Relaxed structures: TiMo2SiC4

The Ti and Mo atoms of TiMo2SiC4 were arranged in different patterns on the sites that they share. All patterns used one cell of 16 atoms with 6 of these sites, and the atoms and the lattice relaxed.

TiMo2SiC4 (P3m1), P3m1 order with 20% unlike pairs, relaxed in r2SCAN:
{"group": "P3m1", "cell": {"a": 3.316, "c": 10.323}, "sites": [["C", "1a", 0, 0, 0.4983], ["C", "1a", 0, 0, 0.9932], ["C", "1b", "1/3", "2/3", 0.768], ["C", "1c", "2/3", "1/3", 0.2593], ["Mo", "1a", 0, 0, 0.7932], ["Mo", "1b", "1/3", "2/3", 0.5726], ["Si", "1a", 0, 0, 0.3082], ["Ti", "1c", "2/3", "1/3", 0.0551]]}

TiMo2SiC4 (P3m1), P3m1 order with 20% unlike pairs, relaxed in PBEsol:
{"group": "P3m1", "cell": {"a": 3.306, "c": 10.226}, "sites": [["C", "1a", 0, 0, 0.4994], ["C", "1a", 0, 0, 0.9932], ["C", "1b", "1/3", "2/3", 0.7695], ["C", "1c", "2/3", "1/3", 0.2587], ["Mo", "1a", 0, 0, 0.7931], ["Mo", "1b", "1/3", "2/3", 0.5732], ["Si", "1a", 0, 0, 0.3068], ["Ti", "1c", "2/3", "1/3", 0.0542]]}

TiMo2SiC4 (P3m1), P3m1 order with 40% unlike pairs, relaxed in r2SCAN:
{"group": "P3m1", "cell": {"a": 3.196, "c": 11.077}, "sites": [["C", "1a", 0, 0, 0.7369], ["C", "1b", "1/3", "2/3", 0.0029], ["C", "1b", "1/3", "2/3", 0.5126], ["C", "1c", "2/3", "1/3", 0.2583], ["Mo", "1a", 0, 0, 0.9299], ["Mo", "1c", "2/3", "1/3", 0.4331], ["Si", "1b", "1/3", "2/3", 0.6867], ["Ti", "1b", "1/3", "2/3", 0.1915]]}

TiMo2SiC4 (P3m1), P3m1 order with 40% unlike pairs, relaxed in PBEsol:
{"group": "P3m1", "cell": {"a": 3.173, "c": 11.054}, "sites": [["C", "1a", 0, 0, 0.4868], ["C", "1a", 0, 0, 0.9969], ["C", "1b", "1/3", "2/3", 0.7423], ["C", "1c", "2/3", "1/3", 0.2619], ["Mo", "1b", "1/3", "2/3", 0.5677], ["Mo", "1c", "2/3", "1/3", 0.0706], ["Si", "1a", 0, 0, 0.3126], ["Ti", "1a", 0, 0, 0.8093]]}

TiMo2SiC4 (P3m1), P3m1 order with 30% unlike pairs, relaxed in PBEsol:
{"group": "P3m1", "cell": {"a": 3.176, "c": 22.083}, "sites": [["C", "1a", 0, 0, 0.3701], ["C", "1a", 0, 0, 0.8688], ["C", "1b", "1/3", "2/3", 0.0025], ["C", "1b", "1/3", "2/3", 0.2569], ["C", "1b", "1/3", "2/3", 0.5009], ["C", "1b", "1/3", "2/3", 0.7562], ["C", "1c", "2/3", "1/3", 0.1277], ["C", "1c", "2/3", "1/3", 0.6285], ["Mo", "1a", 0, 0, 0.4646], ["Mo", "1a", 0, 0, 0.9647], ["Mo", "1b", "1/3", "2/3", 0.0933], ["Mo", "1c", "2/3", "1/3", 0.7159], ["Si", "1b", "1/3", "2/3", 0.3425], ["Si", "1b", "1/3", "2/3", 0.8438], ["Ti", "1b", "1/3", "2/3", 0.595], ["Ti", "1c", "2/3", "1/3", 0.2207]]}

TiMo2SiC4 (P3m1), P3m1 order with 10% unlike pairs, relaxed in r2SCAN:
{"group": "P3m1", "cell": {"a": 3.211, "c": 21.991}, "sites": [["C", "1a", 0, 0, 0.3705], ["C", "1a", 0, 0, 0.8693], ["C", "1b", "1/3", "2/3", 0.0008], ["C", "1b", "1/3", "2/3", 0.2571], ["C", "1b", "1/3", "2/3", 0.5009], ["C", "1b", "1/3", "2/3", 0.7568], ["C", "1c", "2/3", "1/3", 0.1302], ["C", "1c", "2/3", "1/3", 0.6231], ["Mo", "1a", 0, 0, 0.4659], ["Mo", "1a", 0, 0, 0.9652], ["Mo", "1b", "1/3", "2/3", 0.5946], ["Mo", "1c", "2/3", "1/3", 0.7131], ["Si", "1b", "1/3", "2/3", 0.3425], ["Si", "1b", "1/3", "2/3", 0.843], ["Ti", "1b", "1/3", "2/3", 0.0969], ["Ti", "1c", "2/3", "1/3", 0.2222]]}

TiMo2SiC4 (P3m1), P3m1 order with 10% unlike pairs, relaxed in PBEsol:
{"group": "P3m1", "cell": {"a": 3.18, "c": 22.041}, "sites": [["C", "1a", 0, 0, 0.3701], ["C", "1a", 0, 0, 0.8703], ["C", "1b", "1/3", "2/3", 0.0013], ["C", "1b", "1/3", "2/3", 0.2566], ["C", "1b", "1/3", "2/3", 0.5007], ["C", "1b", "1/3", "2/3", 0.758], ["C", "1c", "2/3", "1/3", 0.1301], ["C", "1c", "2/3", "1/3", 0.6248], ["Mo", "1a", 0, 0, 0.4643], ["Mo", "1a", 0, 0, 0.9652], ["Mo", "1b", "1/3", "2/3", 0.5932], ["Mo", "1c", "2/3", "1/3", 0.7138], ["Si", "1b", "1/3", "2/3", 0.342], ["Si", "1b", "1/3", "2/3", 0.8439], ["Ti", "1b", "1/3", "2/3", 0.0965], ["Ti", "1c", "2/3", "1/3", 0.2212]]}
